Relaxed structures: AlAs

In AlAs, one As atom in 16 was replaced by Ge or Se. All runs used one cell of 32 atoms, in which the atoms and the lattice relaxed.

AlAs (P42/mnm), relaxed in SOGGA (VASP):
{"group": "P4_2/mnm", "cell": {"a": 6.885, "c": 4.031}, "sites": [["Al", "4g", 0.1721, 0.8279, 0], ["As", "4f", 0.1868, 0.1868, 0]]}

Ge substituting for As in AlAs (P42/mnm), 1 in 16, relaxed in r2SCAN (VASP):
{"group": "Imm2", "cell": {"a": 9.691, "b": 16.217, "c": 9.772}, "sites": [["Al", "4c", 0.1684, 0.5, 0.9986], ["Al", "4c", 0.1733, 0, 0.9997], ["Al", "4d", 0, 0.1245, 0.3266], ["Al", "4d", 0, 0.1248, 0.673], ["Al", "4d", 0, 0.3743, 0.6711], ["Al", "4d", 0, 0.375, 0.3265], ["Al", "8e", 0.172, 0.2504, 0.0007], ["As", "2a", 0, 0, 0.187], ["As", "2a", 0, 0, 0.8133], ["As", "2b", 0, 0.5, 0.8077], ["As", "4d", 0, 0.2491, 0.1884], ["As", "4d", 0, 0.2501, 0.813], ["As", "8e", 0.1872, 0.1244, 0.5003], ["As", "8e", 0.1881, 0.3742, 0.5007], ["Ge", "2b", 0, 0.5, 0.1914]]}

Ge substituting for As in AlAs (P42/mnm), 1 in 16, relaxed in PBEsol (GPAW):
{"group": "Imm2", "cell": {"a": 9.705, "b": 16.257, "c": 9.794}, "sites": [["Al", "4c", 0.1688, 0.5, 0.9989], ["Al", "4c", 0.1737, 0, 0.9996], ["Al", "4d", 0, 0.1245, 0.3259], ["Al", "4d", 0, 0.1248, 0.6733], ["Al", "4d", 0, 0.3743, 0.6716], ["Al", "4d", 0, 0.3748, 0.3264], ["Al", "8e", 0.1724, 0.2506, 0.0008], ["As", "2a", 0, 0, 0.1863], ["As", "2a", 0, 0, 0.8136], ["As", "2b", 0, 0.5, 0.8083], ["As", "4d", 0, 0.2492, 0.188], ["As", "4d", 0, 0.25, 0.8134], ["As", "8e", 0.1866, 0.1243, 0.5001], ["As", "8e", 0.1878, 0.3741, 0.5007], ["Ge", "2b", 0, 0.5, 0.1914]]}

Ge substituting for As in AlAs (P42/mnm), 1 in 16, relaxed in SOGGA (VASP):
{"group": "Imm2", "cell": {"a": 9.665, "b": 16.225, "c": 9.757}, "sites": [["Al", "4c", 0.1678, 0.5, 0.0008], ["Al", "4c", 0.1734, 0, 0.0005], ["Al", "4d", 0, 0.1245, 0.6736], ["Al", "4d", 0, 0.1248, 0.3271], ["Al", "4d", 0, 0.3742, 0.3289], ["Al", "4d", 0, 0.375, 0.6734], ["Al", "8e", 0.172, 0.2507, 0.9992], ["As", "2a", 0, 0, 0.187], ["As", "2a", 0, 0, 0.8131], ["As", "2b", 0, 0.5, 0.1926], ["As", "4d", 0, 0.2492, 0.8113], ["As", "4d", 0, 0.25, 0.1873], ["As", "8e", 0.1874, 0.1242, 0.4998], ["As", "8e", 0.1884, 0.3741, 0.4994], ["Ge", "2b", 0, 0.5, 0.8078]]}

Se substituting for As in AlAs (P42/mnm), 1 in 16, relaxed in r2SCAN (VASP):
{"group": "Imm2", "cell": {"a": 9.779, "b": 16.088, "c": 9.78}, "sites": [["Al", "4c", 0.1696, 0, 0.0011], ["Al", "4c", 0.1759, 0.5, 0.9905], ["Al", "4d", 0, 0.1247, 0.6726], ["Al", "4d", 0, 0.1253, 0.3307], ["Al", "4d", 0, 0.3708, 0.3337], ["Al", "4d", 0, 0.374, 0.6699], ["Al", "8e", 0.1709, 0.2498, 0.999], ["As", "2a", 0, 0, 0.1891], ["As", "2a", 0, 0, 0.814], ["As", "2b", 0, 0.5, 0.8115], ["As", "4d", 0, 0.2497, 0.1858], ["As", "4d", 0, 0.25, 0.8129], ["As", "8e", 0.1868, 0.1255, 0.5021], ["As", "8e", 0.1872, 0.3754, 0.5], ["Se", "2b", 0, 0.5, 0.1864]]}

Se substituting for As in AlAs (P42/mnm), 1 in 16, relaxed in PBEsol (GPAW):
{"group": "Imm2", "cell": {"a": 9.805, "b": 16.127, "c": 9.799}, "sites": [["Al", "4c", 0.1699, 0, 0.0013], ["Al", "4c", 0.1759, 0.5, 0.9908], ["Al", "4d", 0, 0.1247, 0.6733], ["Al", "4d", 0, 0.1254, 0.3307], ["Al", "4d", 0, 0.3709, 0.3326], ["Al", "4d", 0, 0.3739, 0.67], ["Al", "8e", 0.1715, 0.2497, 0.9989], ["As", "2a", 0, 0, 0.1889], ["As", "2a", 0, 0, 0.8146], ["As", "2b", 0, 0.5, 0.8116], ["As", "4d", 0, 0.2494, 0.185], ["As", "4d", 0, 0.2501, 0.8135], ["As", "8e", 0.1864, 0.1256, 0.5025], ["As", "8e", 0.1868, 0.3755, 0.4999], ["Se", "2b", 0, 0.5, 0.1853]]}

Se substituting for As in AlAs (P42/mnm), 1 in 16, relaxed in SOGGA (VASP):
{"group": "Imm2", "cell": {"a": 9.767, "b": 16.078, "c": 9.765}, "sites": [["Al", "4c", 0.169, 0, 0.9982], ["Al", "4c", 0.1752, 0.5, 0.0096], ["Al", "4d", 0, 0.1247, 0.327], ["Al", "4d", 0, 0.1254, 0.6682], ["Al", "4d", 0, 0.371, 0.6672], ["Al", "4d", 0, 0.3738, 0.3309], ["Al", "8e", 0.1709, 0.2496, 0.0012], ["As", "2a", 0, 0, 0.1857], ["As", "2a", 0, 0, 0.8098], ["As", "2b", 0, 0.5, 0.1896], ["As", "4d", 0, 0.2493, 0.8144], ["As", "4d", 0, 0.2501, 0.1871], ["As", "8e", 0.1871, 0.1256, 0.4971], ["As", "8e", 0.1874, 0.3756, 0.5005], ["Se", "2b", 0, 0.5, 0.8145]]}
